Relaxed structures: In2GaAlS6

One point defect at a time was put into In2GaAlS6: In vacancy (site 2 of 2); H interstitial. The perfect cell has 30 atoms. Its lattice was held, and the atoms relaxed.

A neutral In vacancy (site 2 of 2) in In2GaAlS6 (R3), 30-atom cell, relaxed in PBEsol (Quantum ESPRESSO):
29
Lattice="6.3243 0 0 3.1621 -5.477 0 0 0 -16.8991" pbc="T T T"
In 3.162 -1.826 -16.551
S 5.202 -5.221 -15.577
S 8.245 -3.838 -15.577
S 5.526 -1.895 -15.577
Al 0 0 -14.378
In 6.324 -3.651 -13.779
S 3.992 -3.792 -12.72
S 1.044 -1.561 -12.72
S 4.45 -0.124 -12.72
Ga 3.162 -1.826 -11.626
In 0 0 -10.782
S 2.056 -3.386 -9.868
S 5.066 -2.003 -9.868
S 2.364 -0.088 -9.868
Al 6.324 -3.651 -8.672
In 3.162 -1.826 -7.989
S 7.423 -5.211 -7.062
S 4.424 -3.823 -7.062
S 7.125 -1.92 -7.062
Ga 0 0 -5.704
In 6.324 -3.651 -5.173
S 2.302 -3.762 -4.16
S 5.269 -1.602 -4.16
S 1.915 -0.112 -4.16
Al 3.162 -1.826 -3.046
S 4.153 -3.46 -1.528
S 1.252 -1.866 -1.528
S 4.082 -0.151 -1.528
Ga 6.324 -3.651 -0.617

A neutral H interstitial in In2GaAlS6 (R3), 30-atom cell, relaxed in PBEsol (Quantum ESPRESSO):
31
Lattice="6.3243 0 0 3.1621 -5.477 0 0 0 -16.8991" pbc="T T T"
In 3.104 -1.798 -16.322
S 5.159 -5.203 -15.452
S 8.183 -3.808 -15.466
S 5.468 -1.877 -15.459
Al 9.435 -5.454 -14.29
In 6.302 -3.619 -13.62
S 3.961 -3.762 -12.692
S 1.05 -1.524 -12.68
S 4.451 -0.09 -12.669
Ga 3.171 -1.795 -11.622
In 3.2 -5.454 -10.767
S 2.08 -3.386 -9.852
S 5.132 -1.987 -9.877
S 2.409 -0.02 -9.876
Al 6.38 -3.606 -8.717
In 3.202 -1.789 -8.117
S 4.579 -3.717 -7.083
S 7.509 -5.284 -6.996
S 7.243 -2.021 -7.019
Ga 3.409 -5.43 -6.12
H 4.62 -1.207 -5.2
In 6.372 -3.785 -5.133
S 2.344 -3.764 -4.196
S 1.847 -0.235 -4.202
S 5.063 -1.816 -4.036
Al 2.96 -1.901 -2.882
In 9.379 -5.421 -2.331
S 1.131 -1.933 -1.372
S 3.861 -0.124 -1.411
S 4.105 -3.378 -1.324
Ga 6.239 -3.662 -0.224
